Relaxed structures: Ca4La

Films of Ca4La with (11-20) faces were cut to different thicknesses. Each has the bulk's composition, and bare surfaces. Indices refer to the conventional cell of the ordered crystal (R-3m). On the cubic axes of the simpler crystal in which Ca and La aren't told apart, (11-20) is of the type {110}. The in-plane lattice was held at the bulk's, and all atoms relaxed.

The (11-20) surface of Ca4La (R-3m), 3.8 Å film, relaxed in r2SCAN:
10
Lattice="16.4189 0.0303 0 -0.9182 6.6168 0 0 0 14.8891" pbc="T T F"
Ca 13.07 0.732 6.452
Ca 6.316 1.972 6.456
Ca 9.185 4.675 6.456
Ca 2.431 5.915 6.452
La -0.459 3.308 6.785
La 0 0 8.105
Ca 9.644 1.366 8.433
Ca 2.89 2.606 8.437
Ca 12.611 4.041 8.437
Ca 5.857 5.281 8.433

The (11-20) surface of Ca4La (R-3m), 3.8 Å film, relaxed in PBEsol:
10
Lattice="15.8699 -0.0001 0 -0.8994 6.4818 0 0 0 14.8891" pbc="T T F"
Ca 12.667 0.678 6.442
Ca 2.303 5.804 6.442
Ca 6.098 1.913 6.455
Ca 8.872 4.569 6.455
La -0.45 3.241 6.766
La 0 0 8.123
Ca 9.322 1.328 8.435
Ca 2.753 2.563 8.448
Ca 12.218 3.919 8.448
Ca 5.648 5.153 8.435

The (11-20) surface of Ca4La (R-3m), 5.7 Å film, relaxed in r2SCAN:
15
Lattice="16.4189 0.0303 0 -0.9182 6.6168 0 0 0 16.7782" pbc="T T F"
Ca 13.086 0.78 6.511
Ca 6.325 1.944 6.49
Ca 9.176 4.703 6.49
Ca 2.414 5.867 6.511
La -0.459 3.308 6.953
La 0 0 8.389
Ca 9.66 1.377 8.389
Ca 2.948 2.558 8.389
Ca 12.552 4.089 8.389
Ca 5.841 5.27 8.389
La -0.459 3.308 9.825
Ca 13.086 0.78 10.267
Ca 6.325 1.944 10.288
Ca 9.176 4.703 10.288
Ca 2.414 5.867 10.267

The (11-20) surface of Ca4La (R-3m), 5.7 Å film, relaxed in PBEsol:
15
Lattice="15.8699 -0.0001 0 -0.8994 6.4818 0 0 0 16.7782" pbc="T T F"
Ca 12.678 0.756 6.535
Ca 6.102 1.888 6.514
Ca 8.868 4.593 6.514
Ca 2.293 5.726 6.535
La -0.45 3.241 6.993
La 0 0 8.389
Ca 9.339 1.334 8.389
Ca 2.834 2.491 8.389
Ca 12.136 3.991 8.389
Ca 5.631 5.148 8.389
La -0.45 3.241 9.785
Ca 12.678 0.756 10.243
Ca 2.293 5.726 10.243
Ca 6.102 1.888 10.264
Ca 8.868 4.593 10.264

The (11-20) surface of Ca4La (R-3m), 7.6 Å film, relaxed in r2SCAN:
20
Lattice="16.4189 0.0303 0 -0.9182 6.6168 0 0 0 18.6673" pbc="T T F"
Ca 13.125 0.791 6.444
Ca 2.376 5.856 6.444
Ca 6.295 1.924 6.456
Ca 9.206 4.723 6.456
La -0.459 3.308 6.893
Ca 9.672 1.39 8.381
Ca 2.915 2.537 8.411
Ca 12.586 4.11 8.411
Ca 5.829 5.257 8.381
La 0 0 8.683
La -0.459 3.308 9.984
Ca 13.045 0.802 10.256
Ca 6.288 1.948 10.287
Ca 9.212 4.699 10.287
Ca 2.456 5.845 10.256
La 0 0 11.774
Ca 9.665 1.415 12.211
Ca 2.835 2.547 12.224
Ca 12.666 4.1 12.224
Ca 5.836 5.232 12.211

The (11-20) surface of Ca4La (R-3m), 7.6 Å film, relaxed in PBEsol:
20
Lattice="15.8699 -0.0001 0 -0.8994 6.4818 0 0 0 18.6673" pbc="T T F"
Ca 12.724 0.758 6.476
Ca 6.073 1.869 6.491
Ca 8.897 4.613 6.491
Ca 2.246 5.724 6.476
La -0.45 3.241 6.956
Ca 9.351 1.347 8.406
Ca 2.798 2.469 8.435
Ca 12.173 4.013 8.435
Ca 5.62 5.135 8.406
La 0 0 8.669
La -0.45 3.241 9.998
Ca 12.623 0.772 10.232
Ca 2.348 5.71 10.232
Ca 6.07 1.894 10.262
Ca 8.901 4.588 10.262
La 0 0 11.711
Ca 9.347 1.372 12.177
Ca 2.696 2.483 12.191
Ca 12.274 3.999 12.191
Ca 5.624 5.11 12.177
